Relaxed structures: Cu

In pure Cu, every Cu atom was replaced by Al, Ni, Ag or Au. Each began in the structure of Cu, and the atoms and the lattice relaxed within its symmetry.

Ni (P63/mmc), spin-polarized, relaxed in LDA:
{"group": "P6_3/mmc", "cell": {"a": 2.419, "c": 7.93}, "sites": [["Ni", "2a", 0, 0, 0], ["Ni", "2c", "1/3", "2/3", 0.25]]}

Ag (P63/mmc), relaxed in LDA:
{"group": "P6_3/mmc", "cell": {"a": 2.82, "c": 9.3}, "sites": [["Ag", "2a", 0, 0, 0], ["Ag", "2c", "1/3", "2/3", 0.25]]}

Au (P63/mmc), relaxed in LDA:
{"group": "P6_3/mmc", "cell": {"a": 2.845, "c": 9.457}, "sites": [["Au", "2a", 0, 0, 0], ["Au", "2c", "1/3", "2/3", 0.25]]}
